Relaxed structures: VCrPd14

One point defect at a time was put into VCrPd14: Pd vacancy (site 2 of 5); Pd vacancy (site 3 of 5); Pd vacancy (site 5 of 5). The perfect cell has 32 atoms. Its lattice was held, and the atoms relaxed.

VCrPd14 (P4/mmm), spin-polarized, relaxed in r2SCAN:
{"group": "P4/mmm", "cell": {"a": 5.498, "c": 7.811}, "sites": [["Cr", "1c", 0.5, 0.5, 0], ["Pd", "1b", 0, 0, 0.5], ["Pd", "1d", 0.5, 0.5, 0.5], ["Pd", "2e", 0, 0.5, 0.5], ["Pd", "2f", 0, 0.5, 0], ["Pd", "8r", 0.2488, 0.2488, 0.2428], ["V", "1a", 0, 0, 0]]}

A neutral Pd vacancy (site 2 of 5) in VCrPd14 (P4/mmm), 32-atom cell, spin-polarized, relaxed in r2SCAN:
{"group": "I4/mmm", "cell": {"a": 7.776, "c": 15.623}, "sites": [["Cr", "4e", 0, 0, 0.2501], ["Pd", "2a", 0, 0, 0], ["Pd", "4c", 0, 0.5, 0], ["Pd", "8f", 0.25, 0.25, 0.25], ["Pd", "8h", 0.248, 0.248, 0.5], ["Pd", "16n", 0, 0.2484, 0.3731], ["Pd", "16n", 0, 0.2524, 0.1282], ["V", "4d", 0, 0.5, 0.25]]}

A neutral Pd vacancy (site 2 of 5) in VCrPd14 (P4/mmm), 32-atom cell, spin-polarized, relaxed in PBEsol (doubtful):
{"group": "I4/mmm", "cell": {"a": 7.702, "c": 15.428}, "sites": [["Cr", "4e", 0, 0, 0.2505], ["Pd", "2a", 0, 0, 0], ["Pd", "4c", 0, 0.5, 0], ["Pd", "8f", 0.25, 0.25, 0.25], ["Pd", "8h", 0.2489, 0.2489, 0.5], ["Pd", "16n", 0, 0.248, 0.3725], ["Pd", "16n", 0, 0.2523, 0.1293], ["V", "4d", 0, 0.5, 0.25]]}

A neutral Pd vacancy (site 3 of 5) in VCrPd14 (P4/mmm), 32-atom cell, spin-polarized, relaxed in r2SCAN:
{"group": "Fmmm", "cell": {"a": 10.996, "b": 10.996, "c": 15.623}, "sites": [["Cr", "8c", 0, 0.25, 0.25], ["Pd", "4b", 0, 0, 0.5], ["Pd", "8e", 0.25, 0.25, 0], ["Pd", "8f", 0.25, 0.25, 0.25], ["Pd", "8g", 0.2452, 0, 0], ["Pd", "8h", 0, 0.2468, 0], ["Pd", "8i", 0, 0, 0.25], ["Pd", "32p", 0.1243, 0.1234, 0.1269], ["Pd", "32p", 0.1263, 0.1244, 0.3725], ["V", "8d", 0.25, 0, 0.25]]}

A neutral Pd vacancy (site 3 of 5) in VCrPd14 (P4/mmm), 32-atom cell, spin-polarized, relaxed in PBEsol (doubtful):
{"group": "Fmmm", "cell": {"a": 10.892, "b": 10.892, "c": 15.428}, "sites": [["Cr", "8c", 0, 0.25, 0.25], ["Pd", "4b", 0, 0, 0.5], ["Pd", "8e", 0.25, 0.25, 0], ["Pd", "8f", 0.25, 0.25, 0.25], ["Pd", "8g", 0.2449, 0, 0], ["Pd", "8h", 0, 0.2461, 0], ["Pd", "8i", 0, 0, 0.25], ["Pd", "32p", 0.1243, 0.1238, 0.1284], ["Pd", "32p", 0.1259, 0.1246, 0.3715], ["V", "8d", 0.25, 0, 0.25]]}

A neutral Pd vacancy (site 5 of 5) in VCrPd14 (P4/mmm), 32-atom cell, spin-polarized, relaxed in r2SCAN:
31
Lattice="-5.4982 5.4982 0 -5.4982 -5.4982 0 5.4982 0 7.8115" pbc="T T T"
Pd -5.43 -2.824 0.037
Cr -2.761 -2.761 0.031
Cr -8.237 -2.738 0.021
V -5.503 -0.005 0.012
Pd -2.751 -0.009 0.018
Pd -8.323 0.068 0.037
Pd -5.508 2.748 0.018
Pd -6.869 -1.371 1.863
Pd -4.13 -1.416 1.906
Pd -1.372 -1.372 1.91
Pd -1.29 1.35 1.894
Pd -6.915 1.369 1.906
Pd -4.129 1.37 1.902
Pd -4.148 4.208 1.894
Pd -2.775 -5.474 3.875
Pd -5.474 -2.775 3.875
Pd -2.764 -2.764 3.894
Pd -0.004 -2.737 3.894
Pd -5.511 -0.013 3.889
Pd -2.737 -0.004 3.894
Pd 0.02 0.02 3.892
Pd -2.731 2.767 3.883
Pd -1.371 -4.119 5.919
Pd -4.119 -1.371 5.919
Pd -1.362 -1.362 5.945
Pd 1.366 -1.371 5.919
Pd -4.132 1.366 5.878
Pd -1.371 1.366 5.919
Pd 1.368 1.368 5.92
Pd -1.356 4.142 5.912
V -0.019 5.479 7.789

A neutral Pd vacancy (site 5 of 5) in VCrPd14 (P4/mmm), 32-atom cell, spin-polarized, relaxed in PBEsol (doubtful):
31
Lattice="-5.4461 5.4461 0 -5.4461 -5.4461 0 5.4461 0 7.7139" pbc="T T T"
Pd -5.361 -2.824 0.04
Cr -8.158 -2.712 0.019
Cr -2.728 -2.728 0.02
V -5.438 0.008 0.011
Pd -2.742 0.004 0.015
Pd -8.27 0.085 0.04
Pd -5.442 2.704 0.015
Pd -6.803 -1.357 1.802
Pd -4.083 -1.413 1.867
Pd -1.363 -1.363 1.859
Pd -1.284 1.336 1.858
Pd -6.859 1.364 1.867
Pd -4.09 1.356 1.879
Pd -4.11 4.162 1.858
Pd -2.744 -5.428 3.826
Pd -5.428 -2.744 3.826
Pd -2.735 -2.735 3.843
Pd -0.006 -2.71 3.848
Pd -5.463 -0.017 3.839
Pd -2.71 -0.006 3.848
Pd 0.013 0.013 3.846
Pd -2.701 2.745 3.835
Pd -4.087 1.359 5.804
Pd 1.357 1.357 5.844
Pd -1.361 -4.076 5.859
Pd -4.076 -1.361 5.859
Pd -1.351 -1.351 5.903
Pd 1.352 -1.36 5.862
Pd -1.36 1.352 5.862
Pd -1.347 4.099 5.867
V -0.009 5.437 7.694
